Computed properties of BiSbOS2 (Ima2)

This crystal was built from Bi2OS2 (Ibam) by replacing 50% of the Bi by Y in an ordered pattern, then replacing Y by Sb.

We optimised the atoms and lattice with plane-wave PBEsol in our DFT code, keeping the symmetry. We then ran the hybrid HSE06 (our DFT code) on the result.

Computing times, on virtual CPUs of a shared AMD EPYC server
Method | k-points | One run
PBEsol (our DFT code) | 6×6×6 | 62 s on 1 CPU
DSH (our DFT code) | 3×3×3 | 73 s on 1 CPU
HSE06 (our DFT code) | 3×3×3 | 72 s on 1 CPU
One run is the wall time to compute the 10-atom cell from scratch, at fixed geometry with those k-points, plus any analysis of its bands, orbitals and charges, which differs between methods. One run of DSH (our DFT code) leaves out the run for its permittivity. Semilocal runs correct the energies, forces and stresses of HSE06 (our DFT code) for a coarse k-mesh, and a single run's time leaves them out.

A machine-learned potential finds that this structure, once disturbed, distorts and gains at least 24 meV per atom. Spin-orbit coupling is left out of the properties listed below, though the crystal holds Bi and Sb. The formation energy's elemental references include the S8 molecule. The HSE06 k-mesh is coarse, which can put its gap about 0.05 eV off.

Method | Band gap (eV) | Formation energy (eV/atom) | Volume per atom (Å³) | Harmonic-mean electron mass (m_e)
PBEsol | 0.94 | −0.603 | 20.73 | 0.329
HSE06 | 1.56 | n/a | n/a | 0.333

In PBEsol the gap is indirect; the conduction edge is mainly Bi p and Sb p. The machine-learned potential SevenNet-0 disagrees on the volume per atom, giving 22.59 Å³. Local-orbital BLYP in the program SIESTA has no result, as its relaxation didn't settle in 14 steps. r2SCAN in our DFT code has no result, as its relaxation didn't settle in 14 steps.

At 0 K, PBEsol finds it unstable, with imaginary vibration at the zone centre (down to 114i cm⁻¹).

The crystal is orthorhombic (Ima2). Its primitive cell in JSON:
{"lattice_angstrom": [[-3.3741, 2.7926, -5.4998], [3.3741, 2.7926, 5.4998], [3.3741, -2.7926, -5.4998]], "species": ["O", "O", "S", "S", "S", "S", "Sb", "Sb", "Bi", "Bi"], "fractional": [[0.7522, 0.75, 0.0022], [0.2522, 0.25, 0.0022], [0.8742, 0.6577, 0.5319], [0.1322, 0.3548, 0.487], [0.6322, 0.1452, 0.7774], [0.3742, 0.8423, 0.2165], [0.5907, 0.7134, 0.304], [0.0907, 0.7866, 0.8773], [0.4007, 0.2683, 0.669], [0.9007, 0.2317, 0.1324]]}